Relaxed structures: AuAgIn4

In AuAgIn4, one Ag atom in 4 was replaced by Li, Cd or Pt. All runs used one cell of 24 atoms, in which the atoms and the lattice relaxed.

AuAgIn4 (P4/mmm), relaxed in HSE12:
{"group": "P4/mmm", "cell": {"a": 4.654, "c": 6.636}, "sites": [["Ag", "1a", 0, 0, 0], ["Au", "1d", 0.5, 0.5, 0.5], ["In", "4i", 0, 0.5, 0.252]]}

AuAgIn4 (P4/mmm), relaxed in HSE06:
{"group": "P4/mmm", "cell": {"a": 4.665, "c": 6.657}, "sites": [["Ag", "1a", 0, 0, 0], ["Au", "1d", 0.5, 0.5, 0.5], ["In", "4i", 0, 0.5, 0.252]]}

Li substituting for Ag in AuAgIn4 (P4/mmm), 1 in 4, relaxed in r2SCAN:
{"group": "I4/mmm", "cell": {"a": 9.273, "c": 13.24}, "sites": [["Ag", "2b", 0, 0, 0.5], ["Ag", "4c", 0, 0.5, 0], ["Au", "8f", 0.25, 0.25, 0.25], ["In", "16n", 0, 0.2459, 0.1235], ["In", "16n", 0, 0.2502, 0.3744], ["Li", "2a", 0, 0, 0]]}

Li substituting for Ag in AuAgIn4 (P4/mmm), 1 in 4, relaxed in PBEsol:
{"group": "I4/mmm", "cell": {"a": 9.215, "c": 13.147}, "sites": [["Ag", "2b", 0, 0, 0.5], ["Ag", "4c", 0, 0.5, 0], ["Au", "8f", 0.25, 0.25, 0.25], ["In", "16n", 0, 0.2459, 0.1232], ["In", "16n", 0, 0.2502, 0.3747], ["Li", "2a", 0, 0, 0]]}

Li substituting for Ag in AuAgIn4 (P4/mmm), 1 in 4, relaxed in r2SCAN+SOC:
{"group": "I4/mmm", "cell": {"a": 9.259, "c": 13.2}, "sites": [["Ag", "2b", 0, 0, 0.5], ["Ag", "4c", 0, 0.5, 0], ["Au", "8f", 0.25, 0.25, 0.25], ["In", "16n", 0, 0.246, 0.1238], ["In", "16n", 0, 0.2504, 0.374], ["Li", "2a", 0, 0, 0]]}

Li substituting for Ag in AuAgIn4 (P4/mmm), 1 in 4, relaxed in HSE12:
{"group": "I4/mmm", "cell": {"a": 9.287, "c": 13.244}, "sites": [["Ag", "2b", 0, 0, 0.5], ["Ag", "4c", 0, 0.5, 0], ["Au", "8f", 0.25, 0.25, 0.25], ["In", "16n", 0, 0.2456, 0.1238], ["In", "16n", 0, 0.2499, 0.3739], ["Li", "2a", 0, 0, 0]]}

Li substituting for Ag in AuAgIn4 (P4/mmm), 1 in 4, relaxed in HSE06:
{"group": "I4/mmm", "cell": {"a": 9.305, "c": 13.284}, "sites": [["Ag", "2b", 0, 0, 0.5], ["Ag", "4c", 0, 0.5, 0], ["Au", "8f", 0.25, 0.25, 0.25], ["In", "16n", 0, 0.2456, 0.1238], ["In", "16n", 0, 0.25, 0.3739], ["Li", "2a", 0, 0, 0]]}

Cd substituting for Ag in AuAgIn4 (P4/mmm), 1 in 4, relaxed in r2SCAN:
{"group": "I4/mmm", "cell": {"a": 9.346, "c": 13.314}, "sites": [["Ag", "2b", 0, 0, 0.5], ["Ag", "4c", 0, 0.5, 0], ["Au", "8f", 0.25, 0.25, 0.25], ["Cd", "2a", 0, 0, 0], ["In", "16n", 0, 0.2487, 0.3752], ["In", "16n", 0, 0.2567, 0.1288]]}

Cd substituting for Ag in AuAgIn4 (P4/mmm), 1 in 4, relaxed in PBEsol:
{"group": "I4/mmm", "cell": {"a": 9.296, "c": 13.219}, "sites": [["Ag", "2b", 0, 0, 0.5], ["Ag", "4c", 0, 0.5, 0], ["Au", "8f", 0.25, 0.25, 0.25], ["Cd", "2a", 0, 0, 0], ["In", "16n", 0, 0.2488, 0.3754], ["In", "16n", 0, 0.2564, 0.1284]]}

Cd substituting for Ag in AuAgIn4 (P4/mmm), 1 in 4, relaxed in r2SCAN+SOC:
{"group": "I4/mmm", "cell": {"a": 9.322, "c": 13.287}, "sites": [["Ag", "2b", 0, 0, 0.5], ["Ag", "4c", 0, 0.5, 0], ["Au", "8f", 0.25, 0.25, 0.25], ["Cd", "2a", 0, 0, 0], ["In", "16n", 0, 0.2487, 0.3749], ["In", "16n", 0, 0.2564, 0.129]]}

Cd substituting for Ag in AuAgIn4 (P4/mmm), 1 in 4, relaxed in HSE12:
{"group": "I4/mmm", "cell": {"a": 9.353, "c": 13.333}, "sites": [["Ag", "2b", 0, 0, 0.5], ["Ag", "4c", 0, 0.5, 0], ["Au", "8f", 0.25, 0.25, 0.25], ["Cd", "2a", 0, 0, 0], ["In", "16n", 0, 0.2487, 0.3748], ["In", "16n", 0, 0.2564, 0.1292]]}

Cd substituting for Ag in AuAgIn4 (P4/mmm), 1 in 4, relaxed in HSE06:
{"group": "I4/mmm", "cell": {"a": 9.376, "c": 13.389}, "sites": [["Ag", "2b", 0, 0, 0.5], ["Ag", "4c", 0, 0.5, 0], ["Au", "8f", 0.25, 0.25, 0.25], ["Cd", "2a", 0, 0, 0], ["In", "16n", 0, 0.2487, 0.3747], ["In", "16n", 0, 0.2566, 0.1294]]}

Pt substituting for Ag in AuAgIn4 (P4/mmm), 1 in 4, relaxed in r2SCAN:
{"group": "I4/mmm", "cell": {"a": 9.275, "c": 13.128}, "sites": [["Ag", "2b", 0, 0, 0.5], ["Ag", "4c", 0, 0.5, 0], ["Au", "8f", 0.25, 0.25, 0.25], ["In", "16n", 0, 0.2446, 0.1226], ["In", "16n", 0, 0.2512, 0.3742], ["Pt", "2a", 0, 0, 0]]}

Pt substituting for Ag in AuAgIn4 (P4/mmm), 1 in 4, relaxed in PBEsol:
{"group": "I4/mmm", "cell": {"a": 9.222, "c": 13.051}, "sites": [["Ag", "2b", 0, 0, 0.5], ["Ag", "4c", 0, 0.5, 0], ["Au", "8f", 0.25, 0.25, 0.25], ["In", "16n", 0, 0.245, 0.1227], ["In", "16n", 0, 0.2511, 0.3744], ["Pt", "2a", 0, 0, 0]]}

Pt substituting for Ag in AuAgIn4 (P4/mmm), 1 in 4, relaxed in r2SCAN+SOC:
{"group": "I4/mmm", "cell": {"a": 9.255, "c": 13.109}, "sites": [["Ag", "2b", 0, 0, 0.5], ["Ag", "4c", 0, 0.5, 0], ["Au", "8f", 0.25, 0.25, 0.25], ["In", "16n", 0, 0.2445, 0.1229], ["In", "16n", 0, 0.2511, 0.3739], ["Pt", "2a", 0, 0, 0]]}

Pt substituting for Ag in AuAgIn4 (P4/mmm), 1 in 4, relaxed in HSE12:
{"group": "I4/mmm", "cell": {"a": 9.279, "c": 13.139}, "sites": [["Ag", "2b", 0, 0, 0.5], ["Ag", "4c", 0, 0.5, 0], ["Au", "8f", 0.25, 0.25, 0.25], ["In", "16n", 0, 0.2433, 0.1228], ["In", "16n", 0, 0.2512, 0.3735], ["Pt", "2a", 0, 0, 0]]}

Pt substituting for Ag in AuAgIn4 (P4/mmm), 1 in 4, relaxed in HSE06:
{"group": "I4/mmm", "cell": {"a": 9.303, "c": 13.16}, "sites": [["Ag", "2b", 0, 0, 0.5], ["Ag", "4c", 0, 0.5, 0], ["Au", "8f", 0.25, 0.25, 0.25], ["In", "16n", 0, 0.2434, 0.1227], ["In", "16n", 0, 0.2513, 0.3735], ["Pt", "2a", 0, 0, 0]]}
